Relaxed structures from a DFT study of H on C's site in C (Fd-3m); H relaxed off the site

They can include metastable forms, forms that only their symmetry keeps from distorting, and reference structures, such as a clean host or a free molecule. Many lattices were held, and may come from another functional.

A supercell with the defect (63 C and 1 H atoms, charge -1, net moment 2 μB), relaxed in r2SCAN:
64
Lattice="0 0 7.1222 0 -7.1222 0 7.1222 0 0" pbc="T T T"
C 4.006 -6.676 0.445
C 2.211 -4.905 0.437
C 5.785 -4.895 0.45
C 0.444 -3.115 0.445
C 4.007 -3.117 0.446
C 5.796 -1.321 0.437
C 2.242 -1.351 0.463
H 0.788 -7.02 0.788
C 3.109 -5.795 1.333
C 1.332 -4.012 1.332
C 4.888 -3.998 1.329
C 3.128 -2.238 1.334
C 6.685 -2.219 1.333
C 4.902 -0.442 1.332
C 6.605 -5.714 1.378
C 1.405 -0.515 1.405
C 2.241 -6.695 2.242
C 5.796 -6.668 2.211
C 0.436 -4.905 2.211
C 4.003 -4.899 2.222
C 2.226 -3.123 2.226
C 5.789 -3.113 2.222
C 0.463 -1.351 2.242
C 4.013 -1.336 2.226
C 1.333 -5.795 3.11
C 4.892 -5.79 3.118
C 3.115 -4.01 3.115
C 6.68 -4.001 3.118
C 1.334 -2.238 3.128
C 4.901 -2.224 3.115
C 3.128 -0.444 3.128
C 6.685 -0.443 3.11
C 0.444 -6.676 4.006
C 4.007 -6.678 4.007
C 2.221 -4.899 4.003
C 5.788 -4.897 4.005
C 0.446 -3.117 4.007
C 4.006 -3.116 4.007
C 2.226 -1.336 4.014
C 5.789 -1.331 4.003
C 3.118 -5.79 4.892
C 6.677 -5.786 4.897
C 1.329 -3.998 4.889
C 4.897 -4.007 4.897
C 3.115 -2.224 4.901
C 6.68 -2.228 4.892
C 1.332 -0.442 4.902
C 4.888 -0.439 4.889
C 2.211 -6.668 5.796
C 5.785 -6.681 5.786
C 0.449 -4.895 5.786
C 4.005 -4.897 5.788
C 2.221 -3.113 5.789
C 5.788 -3.115 5.788
C 0.436 -1.321 5.796
C 4.003 -1.331 5.789
C 1.378 -5.714 6.605
C 6.605 -0.487 6.605
C 4.896 -5.786 6.677
C 3.118 -4.001 6.681
C 6.677 -4.006 6.677
C 1.333 -2.219 6.685
C 4.892 -2.228 6.681
C 3.109 -0.443 6.685

A supercell with the defect (215 C and 1 H atoms, charge -1, net moment 2 μB), relaxed in r2SCAN:
216
Lattice="0 0 10.6834 0 -10.6834 0 10.6834 0 0" pbc="T T T"
C 4.003 -10.239 0.446
C 7.569 -10.236 0.443
C 2.212 -8.465 0.436
C 5.785 -8.457 0.444
C 9.345 -8.454 0.449
C 0.443 -6.679 0.443
C 4.008 -6.674 0.443
C 7.561 -6.67 0.445
C 2.225 -4.897 0.445
C 5.787 -4.896 0.445
C 9.348 -4.895 0.444
C 0.446 -3.112 0.446
C 4.014 -3.123 0.448
C 7.565 -3.117 0.443
C 5.787 -1.334 0.445
C 9.356 -1.321 0.436
C 2.244 -1.354 0.464
H 0.79 -10.583 0.788
C 3.109 -9.356 1.334
C 6.676 -9.347 1.334
C 1.331 -7.572 1.331
C 4.894 -7.568 1.334
C 8.445 -7.555 1.329
C 3.115 -5.788 1.335
C 6.674 -5.784 1.334
C 10.237 -5.786 1.334
C 1.336 -4.007 1.336
C 4.9 -4.01 1.335
C 8.458 -4.004 1.334
C 3.132 -2.241 1.337
C 6.678 -2.225 1.335
C 10.246 -2.218 1.334
C 4.897 -0.446 1.336
C 8.462 -0.44 1.331
C 10.164 -9.274 1.377
C 1.408 -0.517 1.407
C 2.244 -10.257 2.243
C 5.787 -10.238 2.225
C 9.356 -10.229 2.211
C 0.436 -8.466 2.211
C 4.002 -8.461 2.222
C 7.565 -8.456 2.224
C 2.222 -6.681 2.222
C 5.785 -6.677 2.225
C 9.346 -6.675 2.224
C 0.445 -4.897 2.225
C 4.007 -4.899 2.226
C 7.568 -4.895 2.225
C 2.23 -3.123 2.23
C 5.789 -3.117 2.226
C 9.351 -3.111 2.222
C 0.464 -1.353 2.243
C 4.014 -1.34 2.23
C 7.571 -1.332 2.222
C 1.334 -9.356 3.109
C 4.896 -9.348 3.116
C 8.452 -9.35 3.119
C 3.113 -7.57 3.113
C 6.676 -7.567 3.115
C 10.24 -7.561 3.119
C 1.335 -5.788 3.115
C 4.896 -5.788 3.115
C 8.457 -5.785 3.115
C 3.118 -4.01 3.118
C 6.679 -4.006 3.115
C 10.239 -4.006 3.116
C 1.336 -2.241 3.132
C 4.901 -2.227 3.118
C 8.46 -2.222 3.113
C 3.131 -0.446 3.132
C 6.678 -0.444 3.115
C 10.246 -0.443 3.109
C 0.446 -10.239 4.002
C 4.014 -10.241 4.013
C 7.565 -10.236 4.007
C 2.222 -8.461 4.001
C 5.786 -8.457 4.005
C 9.348 -8.457 4.004
C 0.443 -6.674 4.007
C 4.005 -6.679 4.004
C 7.567 -6.677 4.004
C 2.226 -4.899 4.007
C 5.787 -4.897 4.006
C 9.348 -4.895 4.005
C 0.448 -3.123 4.013
C 4.008 -3.118 4.008
C 7.569 -3.114 4.004
C 2.23 -1.34 4.013
C 5.789 -1.336 4.007
C 9.351 -1.332 4.001
C 3.115 -9.348 4.896
C 6.675 -9.348 4.897
C 10.238 -9.348 4.894
C 1.334 -7.568 4.894
C 4.895 -7.568 4.895
C 8.457 -7.567 4.895
C 3.115 -5.788 4.896
C 6.677 -5.786 4.896
C 10.238 -5.785 4.897
C 1.335 -4.01 4.9
C 4.897 -4.007 4.897
C 8.458 -4.005 4.895
C 3.118 -2.227 4.901
C 6.679 -2.225 4.896
C 10.239 -2.225 4.896
C 1.336 -0.446 4.897
C 4.9 -0.445 4.9
C 8.458 -0.444 4.894
C 2.225 -10.238 5.787
C 5.787 -10.238 5.786
C 9.348 -10.237 5.785
C 0.444 -8.457 5.785
C 4.005 -8.457 5.785
C 7.566 -8.456 5.785
C 2.225 -6.677 5.785
C 5.786 -6.677 5.786
C 9.347 -6.676 5.785
C 0.445 -4.896 5.786
C 4.006 -4.897 5.787
C 7.567 -4.896 5.786
C 2.226 -3.117 5.789
C 5.787 -3.115 5.787
C 9.348 -3.115 5.785
C 0.445 -1.334 5.787
C 4.007 -1.336 5.789
C 7.568 -1.334 5.785
C 1.334 -9.347 6.677
C 4.896 -9.348 6.675
C 8.456 -9.346 6.675
C 3.115 -7.567 6.676
C 6.676 -7.566 6.676
C 10.237 -7.565 6.675
C 1.334 -5.783 6.674
C 4.895 -5.786 6.677
C 8.457 -5.786 6.676
C 3.115 -4.005 6.679
C 6.677 -4.005 6.677
C 10.238 -4.006 6.675
C 1.334 -2.224 6.679
C 4.896 -2.225 6.679
C 8.457 -2.224 6.676
C 3.115 -0.444 6.679
C 6.674 -0.443 6.674
C 10.237 -0.443 6.677
C 0.443 -10.236 7.57
C 4.007 -10.236 7.565
C 7.56 -10.238 7.56
C 2.224 -8.456 7.565
C 5.785 -8.456 7.566
C 9.348 -8.458 7.567
C 0.445 -6.67 7.56
C 4.005 -6.677 7.567
C 7.567 -6.676 7.566
C 2.225 -4.895 7.567
C 5.786 -4.896 7.567
C 9.347 -4.895 7.566
C 0.443 -3.117 7.565
C 4.005 -3.114 7.569
C 7.567 -3.114 7.567
C 2.222 -1.331 7.571
C 5.785 -1.334 7.567
C 9.346 -1.334 7.565
C 1.329 -7.555 8.445
C 8.445 -0.439 8.445
C 3.12 -9.349 8.452
C 6.674 -9.346 8.456
C 10.237 -9.346 8.458
C 4.895 -7.566 8.457
C 8.457 -7.566 8.457
C 3.115 -5.785 8.457
C 6.676 -5.786 8.457
C 10.237 -5.784 8.456
C 1.334 -4.004 8.458
C 4.895 -4.005 8.458
C 8.457 -4.005 8.457
C 3.113 -2.222 8.46
C 6.675 -2.224 8.457
C 10.24 -2.229 8.452
C 1.33 -0.44 8.463
C 4.894 -0.444 8.458
C 5.785 -10.237 9.348
C 9.344 -10.242 9.344
C 0.449 -8.454 9.344
C 4.005 -8.457 9.347
C 7.567 -8.458 9.348
C 2.224 -6.675 9.346
C 5.785 -6.676 9.347
C 9.348 -6.677 9.348
C 0.444 -4.895 9.348
C 4.005 -4.895 9.347
C 7.566 -4.895 9.347
C 5.785 -3.115 9.347
C 9.347 -3.114 9.347
C 7.565 -1.334 9.346
C 2.211 -10.229 9.356
C 2.222 -3.111 9.351
C 0.436 -1.321 9.356
C 4.002 -1.331 9.351
C 1.379 -9.272 10.164
C 4.894 -9.348 10.238
C 8.458 -9.346 10.237
C 3.12 -7.561 10.24
C 6.675 -7.565 10.237
C 10.236 -7.567 10.237
C 1.334 -5.786 10.238
C 4.897 -5.784 10.238
C 8.456 -5.784 10.237
C 3.115 -4.006 10.239
C 6.675 -4.006 10.238
C 10.238 -4.004 10.238
C 1.334 -2.218 10.247
C 4.896 -2.225 10.239
C 8.451 -2.229 10.24
C 10.162 -0.489 10.164
C 3.109 -0.443 10.247
C 6.676 -0.443 10.238

A supercell with the defect (63 C and 1 H atoms, charge -1, net moment 2 μB), relaxed in HSE06 with r2SCAN's correction to the forces for the k-mesh:
64
Lattice="0 0 7.0868 0 -7.0868 0 7.0868 0 0" pbc="T T T"
C 3.985 -6.642 0.44
C 2.2 -4.879 0.433
C 5.755 -4.868 0.442
C 0.442 -3.099 0.44
C 3.986 -3.1 0.441
C 5.766 -1.314 0.433
C 2.23 -1.344 0.457
H 0.78 -6.982 0.778
C 3.091 -5.763 1.326
C 1.323 -3.989 1.325
C 4.862 -3.976 1.322
C 3.11 -2.224 1.327
C 6.649 -2.205 1.326
C 4.875 -0.437 1.325
C 6.57 -5.684 1.369
C 1.396 -0.51 1.398
C 2.23 -6.66 2.229
C 5.765 -6.636 2.199
C 0.435 -4.879 2.199
C 3.983 -4.874 2.208
C 2.214 -3.106 2.213
C 5.76 -3.097 2.208
C 0.459 -1.344 2.229
C 3.992 -1.328 2.213
C 1.325 -5.763 3.093
C 4.865 -5.759 3.101
C 3.097 -3.988 3.099
C 6.645 -3.979 3.101
C 1.326 -2.224 3.112
C 4.874 -2.211 3.099
C 3.11 -0.439 3.112
C 6.649 -0.439 3.093
C 0.442 -6.642 3.983
C 3.986 -6.644 3.985
C 2.21 -4.874 3.981
C 5.758 -4.872 3.982
C 0.443 -3.1 3.985
C 3.986 -3.1 3.984
C 2.214 -1.328 3.991
C 5.76 -1.323 3.981
C 3.1 -5.759 4.867
C 6.641 -5.755 4.871
C 1.32 -3.976 4.864
C 4.87 -3.984 4.872
C 3.097 -2.211 4.875
C 6.645 -2.214 4.867
C 1.324 -0.437 4.876
C 4.862 -0.434 4.864
C 2.2 -6.636 5.764
C 5.755 -6.645 5.753
C 0.445 -4.869 5.753
C 3.983 -4.872 5.756
C 2.21 -3.097 5.758
C 5.758 -3.097 5.756
C 0.435 -1.314 5.764
C 3.983 -1.323 5.758
C 4.869 -5.755 6.642
C 1.365 -5.686 6.573
C 3.1 -3.979 6.646
C 6.641 -3.983 6.642
C 4.865 -2.213 6.646
C 6.572 -0.479 6.573
C 1.324 -2.205 6.651
C 3.092 -0.438 6.651

A supercell with the defect (63 C and 1 H atoms, charge -1, net moment 2 μB), relaxed in PBEsol with r2SCAN's correction to the forces for the k-mesh:
64
Lattice="0 0 7.1099 0 -7.1099 0 7.1099 0 0" pbc="T T T"
C 3.998 -6.664 0.441
C 2.207 -4.897 0.434
C 5.775 -4.886 0.445
C 0.443 -3.109 0.441
C 3.999 -3.11 0.443
C 5.786 -1.318 0.434
C 2.237 -1.348 0.459
H 0.774 -6.995 0.768
C 3.102 -5.782 1.331
C 1.328 -4.002 1.329
C 4.878 -3.989 1.327
C 3.12 -2.231 1.332
C 6.671 -2.213 1.331
C 4.891 -0.439 1.329
C 6.59 -5.701 1.375
C 1.399 -0.51 1.4
C 2.237 -6.681 2.235
C 5.786 -6.658 2.205
C 0.437 -4.897 2.205
C 3.996 -4.89 2.215
C 2.221 -3.117 2.22
C 5.779 -3.107 2.215
C 0.46 -1.348 2.235
C 4.006 -1.332 2.22
C 1.329 -5.782 3.103
C 4.881 -5.778 3.112
C 3.107 -4.001 3.109
C 6.666 -3.992 3.112
C 1.33 -2.231 3.122
C 4.89 -2.218 3.109
C 3.12 -0.441 3.122
C 6.671 -0.44 3.103
C 0.443 -6.664 3.996
C 3.999 -6.665 3.998
C 2.217 -4.89 3.995
C 5.777 -4.888 3.995
C 0.444 -3.11 3.998
C 3.999 -3.11 3.997
C 2.221 -1.332 4.004
C 5.779 -1.328 3.995
C 3.11 -5.778 4.883
C 6.663 -5.774 4.887
C 1.325 -3.989 4.88
C 4.886 -3.997 4.888
C 3.107 -2.218 4.892
C 6.666 -2.221 4.883
C 1.328 -0.439 4.893
C 4.878 -0.436 4.88
C 2.206 -6.657 5.785
C 5.775 -6.668 5.774
C 0.447 -4.886 5.774
C 3.997 -4.888 5.775
C 2.217 -3.107 5.777
C 5.777 -3.108 5.775
C 0.436 -1.317 5.785
C 3.996 -1.328 5.777
C 1.372 -5.703 6.594
C 6.592 -0.483 6.594
C 4.885 -5.774 6.664
C 3.11 -3.992 6.668
C 6.663 -3.996 6.664
C 1.329 -2.213 6.673
C 4.881 -2.221 6.668
C 3.102 -0.44 6.673
